Crystal record: Ca5Ni2VO10 (I4/mmm)

The starting structure is that of Sr5Ni2BiO10 (I4/mmm), with Bi replaced by V, and Sr replaced by Ca.

VASP relaxed the atoms and the lattice in PBE+U, with PBE PAW potentials (O, Ca_pv, V_pv, Ni_pv), a 520 eV cutoff, Gaussian smearing of 0.05 eV, U = 3.25 eV on V d, U = 6.2 eV on Ni d and 5×5×5 k-points along the computed cell's own vectors. r2SCAN was run once at that geometry, with no U, from the same starting spins. The spins are collinear and spin–orbit coupling is left out, so no moment has an orbital part. An atom's moment is the part within a sphere round it, so the atoms' moments needn't add up to the cell's. In a test, such moments on V to Ni lay typically 0.2 to 0.4 μB from measured ordered moments. In a test, a search of spin orders like the one below ended with antiparallel spins for three in four known antiferromagnets, and with parallel ones for seven in eight ferromagnets.

Computing times, on virtual CPUs of a shared Intel Xeon server
Method | k-points | Work | Runs | Total CPU time
PBE+U (VASP) | 5×5×5 | 1 cell of 18 atoms, relaxed | 12 | 6.2 h
r2SCAN (VASP) | 5×5×5 | 1 cell of 18 atoms, fixed geometry | 1 | 71 min
A total includes any relaxation, mostly from another method's geometry, and further runs for band edges, spin states, other properties or references, whose cells and meshes can differ.

A machine-learned potential finds that the relaxed structure, once disturbed, distorts and gains about 192 meV per atom or more. In a metal, r2SCAN tends to overstate moments. The PBE+U formation energy is against the pure elements, each relaxed by the same method but with no U on V or Ni. It includes the fitted corrections of Wang et al. (2021) that the Materials Project uses: −0.687 eV for each O, −1.700 eV for each V and −2.541 eV for each Ni. In a test on known compounds, such values lay typically 0.05 eV per atom from measured enthalpies, and over 0.18 in one case of ten. It doesn't show whether the crystal is stable against other compounds.

Net spin moment of the 18-atom cell: PBE+U gives 3.04 μB, r2SCAN gives 3.00 μB
Formation energy: PBE+U gives −2.405 eV/atom
Volume: PBE+U gives 12.42 Å³ per atom

In PBE+U the state given has parallel spins, and no gap or one of under 0.1 eV. Its spins started with sizes of 3 μB on V and 3 μB on Ni. The crystal was first relaxed from a start with parallel spins, and two other patterns of signs were then tried at that geometry. The first state is the one given. The nearest other had antiparallel spins that don't cancel, with a net moment of 1.03 μB for this cell, and lay 2 meV per atom of Ni or V above it. So small a difference leaves the true order open. The relaxation kept the symmetry of the atoms and their starting spins. Any distortions of under 0.02 Å were then averaged out.

The crystal is tetragonal, I4/mmm (No. 139), with a = 5.145 Å, c = 16.891 Å. These and the sites are of the conventional cell, and the computed one has 18 atoms.

Element | Site | Position | Spin moment in PBE+U (μB) | Spin moment in r2SCAN (μB)
O | 8f | 1/4, 1/4, 1/4 | −0.11 | −0.03
O | 4e | 0, 0, 0.1274 | −0.02 | 0.08
O | 4e | 0, 0, 0.3946 | −0.06 | −0.06
O | 4c | 0, 1/2, 0 | −0.02 | 0.00
Ca | 2a | 0, 0, 0 | 0.02 | 0.04
Ca | 8g | 0, 1/2, 0.1481 | 0.00 | 0.00
V | 2b | 0, 0, 1/2 | 1.13 | 1.13
Ni | 4e | 0, 0, 0.2420 | 1.25 | 0.92